Relaxed structures: MgZnSe2

A uniaxial stress strained MgZnSe2 along [0001]. Positive strain is tensile. The atoms and the rest of the lattice relaxed, so that the only stress is the imposed one.

MgZnSe2 (P3m1), relaxed in WC (SIESTA):
{"group": "P3m1", "cell": {"a": 4.131, "c": 6.762}, "sites": [["Mg", "1a", 0, 0, 0.999], ["Se", "1a", 0, 0, 0.6139], ["Se", "1b", "1/3", "2/3", 0.1321], ["Zn", "1b", "1/3", "2/3", 0.4974]]}

MgZnSe2 (P3m1), -1% uniaxial strain along [0001], relaxed in r2SCAN (VASP):
{"group": "P3m1", "cell": {"a": 4.112, "c": 6.655}, "sites": [["Mg", "1a", 0, 0, 0.0001], ["Se", "1a", 0, 0, 0.6137], ["Se", "1b", "1/3", "2/3", 0.1303], ["Zn", "1b", "1/3", "2/3", 0.4983]]}

MgZnSe2 (P3m1), -1% uniaxial strain along [0001], relaxed in PBEsol (Quantum ESPRESSO):
{"group": "P3m1", "cell": {"a": 4.094, "c": 6.64}, "sites": [["Mg", "1a", 0, 0, 0.9992], ["Se", "1a", 0, 0, 0.6121], ["Se", "1b", "1/3", "2/3", 0.1323], ["Zn", "1b", "1/3", "2/3", 0.4989]]}

MgZnSe2 (P3m1), -1% uniaxial strain along [0001], relaxed in WC (SIESTA):
{"group": "P3m1", "cell": {"a": 4.143, "c": 6.695}, "sites": [["Mg", "1a", 0, 0, 0.0002], ["Se", "1a", 0, 0, 0.6129], ["Se", "1b", "1/3", "2/3", 0.1306], ["Zn", "1b", "1/3", "2/3", 0.4988]]}

MgZnSe2 (P3m1), -2% uniaxial strain along [0001], relaxed in r2SCAN (VASP):
{"group": "P3m1", "cell": {"a": 4.124, "c": 6.588}, "sites": [["Mg", "1a", 0, 0, 0.0015], ["Se", "1a", 0, 0, 0.6126], ["Se", "1b", "1/3", "2/3", 0.1287], ["Zn", "1b", "1/3", "2/3", 0.4996]]}

MgZnSe2 (P3m1), -2% uniaxial strain along [0001], relaxed in PBEsol (Quantum ESPRESSO):
{"group": "P3m1", "cell": {"a": 4.106, "c": 6.573}, "sites": [["Mg", "1a", 0, 0, 0.0006], ["Se", "1a", 0, 0, 0.611], ["Se", "1b", "1/3", "2/3", 0.1306], ["Zn", "1b", "1/3", "2/3", 0.5001]]}

MgZnSe2 (P3m1), -2% uniaxial strain along [0001], relaxed in WC (SIESTA):
{"group": "P3m1", "cell": {"a": 4.157, "c": 6.627}, "sites": [["Mg", "1a", 0, 0, 0.0017], ["Se", "1a", 0, 0, 0.6118], ["Se", "1b", "1/3", "2/3", 0.1289], ["Zn", "1b", "1/3", "2/3", 0.5]]}

MgZnSe2 (P3m1), -3% uniaxial strain along [0001], relaxed in r2SCAN (VASP):
{"group": "P3m1", "cell": {"a": 4.136, "c": 6.521}, "sites": [["Mg", "1a", 0, 0, 0.0031], ["Se", "1a", 0, 0, 0.6116], ["Se", "1b", "1/3", "2/3", 0.127], ["Zn", "1b", "1/3", "2/3", 0.5008]]}

MgZnSe2 (P3m1), -3% uniaxial strain along [0001], relaxed in PBEsol (Quantum ESPRESSO):
{"group": "P3m1", "cell": {"a": 4.12, "c": 6.506}, "sites": [["Mg", "1a", 0, 0, 0.0023], ["Se", "1a", 0, 0, 0.6099], ["Se", "1b", "1/3", "2/3", 0.1288], ["Zn", "1b", "1/3", "2/3", 0.5014]]}

MgZnSe2 (P3m1), -3% uniaxial strain along [0001], relaxed in WC (SIESTA):
{"group": "P3m1", "cell": {"a": 4.171, "c": 6.56}, "sites": [["Mg", "1a", 0, 0, 0.0036], ["Se", "1a", 0, 0, 0.6106], ["Se", "1b", "1/3", "2/3", 0.127], ["Zn", "1b", "1/3", "2/3", 0.5012]]}

MgZnSe2 (P3m1), -3% uniaxial strain along [0001], other dimensions held, relaxed in r2SCAN (VASP):
{"group": "P3m1", "cell": {"a": 4.101, "c": 6.521}, "sites": [["Mg", "1a", 0, 0, 0.0018], ["Se", "1a", 0, 0, 0.6122], ["Se", "1b", "1/3", "2/3", 0.1279], ["Zn", "1b", "1/3", "2/3", 0.5004]]}

MgZnSe2 (P3m1), -3% uniaxial strain along [0001], other dimensions held, relaxed in PBEsol (Quantum ESPRESSO):
{"group": "P3m1", "cell": {"a": 4.081, "c": 6.506}, "sites": [["Mg", "1a", 0, 0, 0.0009], ["Se", "1a", 0, 0, 0.6106], ["Se", "1b", "1/3", "2/3", 0.1299], ["Zn", "1b", "1/3", "2/3", 0.501]]}

MgZnSe2 (P3m1), -3% uniaxial strain along [0001], other dimensions held, relaxed in WC (SIESTA):
{"group": "P3m1", "cell": {"a": 4.131, "c": 6.56}, "sites": [["Mg", "1a", 0, 0, 0.0021], ["Se", "1a", 0, 0, 0.6114], ["Se", "1b", "1/3", "2/3", 0.1281], ["Zn", "1b", "1/3", "2/3", 0.5008]]}
